Relaxed structures: TiRhCoZn

One point defect at a time was put into TiRhCoZn: Ti vacancy; Rh-on-Co antisite; Co-on-Zn antisite. The perfect cell has 32 atoms. Its lattice was held, and the atoms relaxed.

TiRhCoZn (F-43m), relaxed in PBEsol:
{"group": "F-43m", "cell": {"a": 5.884}, "sites": [["Co", "4d", 0.25, 0.25, 0.75], ["Rh", "4c", 0.25, 0.25, 0.25], ["Ti", "4a", 0, 0, 0], ["Zn", "4b", 0, 0, 0.5]]}

A neutral Ti vacancy in TiRhCoZn (F-43m), 32-atom cell, relaxed in PBEsol:
{"group": "F-43m", "cell": {"a": 11.768}, "sites": [["Co", "16e", 0.124, 0.124, 0.124], ["Co", "16e", 0.124, 0.124, 0.624], ["Rh", "16e", 0.1221, 0.1221, 0.8779], ["Rh", "16e", 0.1247, 0.1247, 0.3753], ["Ti", "4b", 0, 0, 0.5], ["Ti", "24g", 0.0008, 0.25, 0.75], ["Zn", "4c", 0.25, 0.25, 0.25], ["Zn", "4d", 0.25, 0.25, 0.75], ["Zn", "24f", 0, 0, 0.249]]}

A neutral Ti vacancy in TiRhCoZn (F-43m), 32-atom cell, relaxed in r2SCAN:
{"group": "F-43m", "cell": {"a": 11.823}, "sites": [["Co", "16e", 0.1238, 0.1238, 0.6238], ["Co", "16e", 0.1244, 0.1244, 0.1244], ["Rh", "16e", 0.1227, 0.1227, 0.8773], ["Rh", "16e", 0.1246, 0.1246, 0.3754], ["Ti", "4b", 0, 0, 0.5], ["Ti", "24g", 0.0006, 0.25, 0.75], ["Zn", "4c", 0.25, 0.25, 0.25], ["Zn", "4d", 0.25, 0.25, 0.75], ["Zn", "24f", 0, 0, 0.2484]]}

A neutral Rh-on-Co antisite in TiRhCoZn (F-43m), 32-atom cell, relaxed in PBEsol:
{"group": "F-43m", "cell": {"a": 11.768}, "sites": [["Co", "4c", 0.25, 0.25, 0.25], ["Co", "24f", 0, 0, 0.2504], ["Rh", "4a", 0, 0, 0], ["Rh", "4b", 0, 0, 0.5], ["Rh", "4d", 0.25, 0.25, 0.75], ["Rh", "24g", 0.0004, 0.25, 0.25], ["Ti", "16e", 0.1233, 0.1233, 0.6233], ["Ti", "16e", 0.1254, 0.1254, 0.1254], ["Zn", "16e", 0.1232, 0.1232, 0.8768], ["Zn", "16e", 0.1253, 0.1253, 0.3747]]}

A neutral Rh-on-Co antisite in TiRhCoZn (F-43m), 32-atom cell, relaxed in r2SCAN:
{"group": "F-43m", "cell": {"a": 11.823}, "sites": [["Co", "4c", 0.25, 0.25, 0.25], ["Co", "24f", 0, 0, 0.2504], ["Rh", "4a", 0, 0, 0], ["Rh", "4b", 0, 0, 0.5], ["Rh", "4d", 0.25, 0.25, 0.75], ["Rh", "24g", 0.0006, 0.25, 0.25], ["Ti", "16e", 0.1235, 0.1235, 0.6235], ["Ti", "16e", 0.1254, 0.1254, 0.1254], ["Zn", "16e", 0.1232, 0.1232, 0.8768], ["Zn", "16e", 0.1253, 0.1253, 0.3747]]}

A neutral Co-on-Zn antisite in TiRhCoZn (F-43m), 32-atom cell, spin-polarized, relaxed in PBEsol:
{"group": "F-43m", "cell": {"a": 11.768}, "sites": [["Co", "4d", 0.25, 0.25, 0.75], ["Co", "16e", 0.1247, 0.1247, 0.1247], ["Co", "16e", 0.1262, 0.1262, 0.6262], ["Rh", "16e", 0.1248, 0.1248, 0.3752], ["Rh", "16e", 0.1251, 0.1251, 0.8749], ["Ti", "4a", 0, 0, 0], ["Ti", "4b", 0, 0, 0.5], ["Ti", "24g", 0.0015, 0.25, 0.75], ["Zn", "4c", 0.25, 0.25, 0.25], ["Zn", "24f", 0, 0, 0.2501]]}

A neutral Co-on-Zn antisite in TiRhCoZn (F-43m), 32-atom cell, spin-polarized, relaxed in r2SCAN:
{"group": "F-43m", "cell": {"a": 11.823}, "sites": [["Co", "4d", 0.25, 0.25, 0.75], ["Co", "16e", 0.1247, 0.1247, 0.1247], ["Co", "16e", 0.126, 0.126, 0.626], ["Rh", "16e", 0.1249, 0.1249, 0.3751], ["Rh", "16e", 0.125, 0.125, 0.875], ["Ti", "4a", 0, 0, 0], ["Ti", "4b", 0, 0, 0.5], ["Ti", "24g", 0.0008, 0.25, 0.75], ["Zn", "4c", 0.25, 0.25, 0.25], ["Zn", "24f", 0, 0, 0.2501]]}
